Relaxed structures: Ti6AlSb

In Ti6AlSb at 7.5 GPa, every Ti atom was replaced by V or Zr. Each began in the structure of Ti6AlSb, and the atoms and the lattice relaxed at 7.5 GPa within its symmetry.

Ti6AlSb (P-6m2), at 7.5 GPa, relaxed in PBEsol (VASP):
{"group": "P-6m2", "cell": {"a": 5.652, "c": 4.577}, "sites": [["Al", "1a", 0, 0, 0], ["Sb", "1f", "2/3", "1/3", 0.5], ["Ti", "3j", 0.0023, 0.5012, 0], ["Ti", "3k", 0.1658, 0.3316, 0.5]]}

Ti6AlSb (P-6m2), at 7.5 GPa, relaxed in rSCAN (VASP):
{"group": "P-6m2", "cell": {"a": 5.696, "c": 4.612}, "sites": [["Al", "1a", 0, 0, 0], ["Sb", "1f", "2/3", "1/3", 0.5], ["Ti", "3j", 0.0016, 0.5008, 0], ["Ti", "3k", 0.1654, 0.3307, 0.5]]}

V6AlSb (P-6m2), at 7.5 GPa, relaxed in r2SCAN (VASP):
{"group": "P-6m2", "cell": {"a": 5.44, "c": 4.376}, "sites": [["Al", "1a", 0, 0, 0], ["Sb", "1f", "2/3", "1/3", 0.5], ["V", "3j", 0.0319, 0.5159, 0], ["V", "3k", 0.1693, 0.3386, 0.5]]}

V6AlSb (P-6m2), at 7.5 GPa, relaxed in PBE (Quantum ESPRESSO):
{"group": "P-6m2", "cell": {"a": 5.459, "c": 4.387}, "sites": [["Al", "1a", 0, 0, 0], ["Sb", "1f", "2/3", "1/3", 0.5], ["V", "3j", 0.0329, 0.5165, 0], ["V", "3k", 0.168, 0.3359, 0.5]]}

V6AlSb (P-6m2), at 7.5 GPa, relaxed in PBEsol (VASP):
{"group": "P-6m2", "cell": {"a": 5.403, "c": 4.344}, "sites": [["Al", "1a", 0, 0, 0], ["Sb", "1f", "2/3", "1/3", 0.5], ["V", "3j", 0.0326, 0.5163, 0], ["V", "3k", 0.1686, 0.3373, 0.5]]}

Zr6AlSb (P-6m2), at 7.5 GPa, relaxed in r2SCAN (VASP):
{"group": "P-6m2", "cell": {"a": 6.107, "c": 5.033}, "sites": [["Al", "1a", 0, 0, 0], ["Sb", "1f", "2/3", "1/3", 0.5], ["Zr", "3j", 0.5023, 0.0047, 0], ["Zr", "3k", 0.1635, 0.327, 0.5]]}

Zr6AlSb (P-6m2), at 7.5 GPa, relaxed in PBE (Quantum ESPRESSO):
{"group": "P-6m2", "cell": {"a": 6.098, "c": 5.045}, "sites": [["Al", "1a", 0, 0, 0], ["Sb", "1f", "2/3", "1/3", 0.5], ["Zr", "3j", 0.5019, 0.0037, 0], ["Zr", "3k", 0.1638, 0.3277, 0.5]]}

Zr6AlSb (P-6m2), at 7.5 GPa, relaxed in PBEsol (VASP):
{"group": "P-6m2", "cell": {"a": 6.03, "c": 4.998}, "sites": [["Al", "1a", 0, 0, 0], ["Sb", "1f", "2/3", "1/3", 0.5], ["Zr", "3j", 0.502, 0.0039, 0], ["Zr", "3k", 0.1638, 0.3277, 0.5]]}

Zr6AlSb (P-6m2), at 7.5 GPa, relaxed in rSCAN (VASP):
{"group": "P-6m2", "cell": {"a": 6.095, "c": 5.033}, "sites": [["Al", "1a", 0, 0, 0], ["Sb", "1f", "2/3", "1/3", 0.5], ["Zr", "3j", 0.5022, 0.0045, 0], ["Zr", "3k", 0.1635, 0.327, 0.5]]}
